Relaxed structures: EuGaGe

In EuGaGe, every Ge atom was replaced by Si or Pb. Each began in the structure of EuGaGe, and the atoms and the lattice relaxed within its symmetry.

EuGaGe (P63/mmc), spin-polarized, relaxed in PBEsol (VASP):
{"group": "P6_3/mmc", "cell": {"a": 4.211, "c": 17.057}, "sites": [["Eu", "2a", 0, 0, 0], ["Eu", "2b", 0, 0, 0.25], ["Ga", "4f", "1/3", "2/3", 0.1461], ["Ge", "4f", "1/3", "2/3", 0.6116]]}

EuGaSi (P63/mmc), spin-polarized, relaxed in PBEsol (VASP):
{"group": "P6_3/mmc", "cell": {"a": 4.123, "c": 17.002}, "sites": [["Eu", "2a", 0, 0, 0], ["Eu", "2b", 0, 0, 0.25], ["Ga", "4f", "1/3", "2/3", 0.1346], ["Si", "4f", "1/3", "2/3", 0.6174]]}

EuGaSi (P63/mmc), held on the lattice of EuGaGe, spin-polarized, relaxed in PBEsol (VASP):
{"group": "P6_3/mmc", "cell": {"a": 4.211, "c": 17.058}, "sites": [["Eu", "2a", 0, 0, 0], ["Eu", "2b", 0, 0, 0.25], ["Ga", "4f", "1/3", "2/3", 0.1367], ["Si", "4f", "1/3", "2/3", 0.6169]]}
